Relaxed structures: YCuMnTe3

Sheets with different numbers of (010) layers were taken from layered YCuMnTe3, stacked as in the bulk. Indices refer to the conventional cell of the ordered crystal (Cmcm). Each sheet stands free in vacuum, and its atoms and in-plane lattice relaxed.

A sheet of YCuMnTe3 (Cmcm), 1 layer, spin-polarized, relaxed in rVV10:
12
Lattice="11.3111 0 0 0 4.1384 0 0 0 17.3441" pbc="T T F"
Te 0.844 2.069 6.489
Te 4.812 2.069 6.489
Mn 2.828 0 6.82
Te 8.483 0 7.35
Cu 2.828 2.069 8.412
Y 0 0 8.672
Y 5.656 0 8.672
Cu 8.483 2.069 8.932
Te 2.828 0 9.994
Mn 8.483 0 10.524
Te 6.499 2.069 10.855
Te 10.467 2.069 10.855

A sheet of YCuMnTe3 (Cmcm), 2 layers, spin-polarized, relaxed in rVV10:
24
Lattice="11.3196 0 0 0 4.14 0 0 0 24.5991" pbc="T T F"
Te 0.847 2.07 6.479
Te 4.813 2.07 6.479
Mn 2.83 0 6.81
Te 8.49 0 7.332
Cu 2.83 2.07 8.406
Y 5.666 0 8.656
Y 11.313 0 8.656
Cu 8.49 2.07 8.919
Te 2.83 0 9.994
Mn 8.49 0 10.533
Te 6.508 2.07 10.835
Te 10.471 2.07 10.835
Te 0.849 0 13.764
Te 4.811 0 13.764
Mn 2.83 2.07 14.067
Te 8.49 2.07 14.605
Cu 2.83 0 15.68
Y 0.006 2.07 15.943
Y 5.654 2.07 15.943
Cu 8.49 0 16.193
Te 2.83 2.07 17.267
Mn 8.49 2.07 17.789
Te 6.507 0 18.12
Te 10.473 0 18.12
